Relaxed structures: TaNbC2

Hydrostatic pressure was applied to TaNbC2. The atoms and the lattice relaxed at each pressure.

TaNbC2 (R-3m), at 1.5 GPa, relaxed in PBEsol:
{"group": "R-3m", "cell": {"a": 3.139, "c": 15.377}, "sites": [["C", "6c", 0, 0, 0.2512], ["Nb", "3b", 0, 0, 0.5], ["Ta", "3a", 0, 0, 0]]}

TaNbC2 (R-3m), at 3 GPa, relaxed in PBEsol:
{"group": "R-3m", "cell": {"a": 3.134, "c": 15.354}, "sites": [["C", "6c", 0, 0, 0.2512], ["Nb", "3b", 0, 0, 0.5], ["Ta", "3a", 0, 0, 0]]}

TaNbC2 (R-3m), at 6 GPa, relaxed in PBEsol:
{"group": "R-3m", "cell": {"a": 3.125, "c": 15.31}, "sites": [["C", "6c", 0, 0, 0.2512], ["Nb", "3b", 0, 0, 0.5], ["Ta", "3a", 0, 0, 0]]}
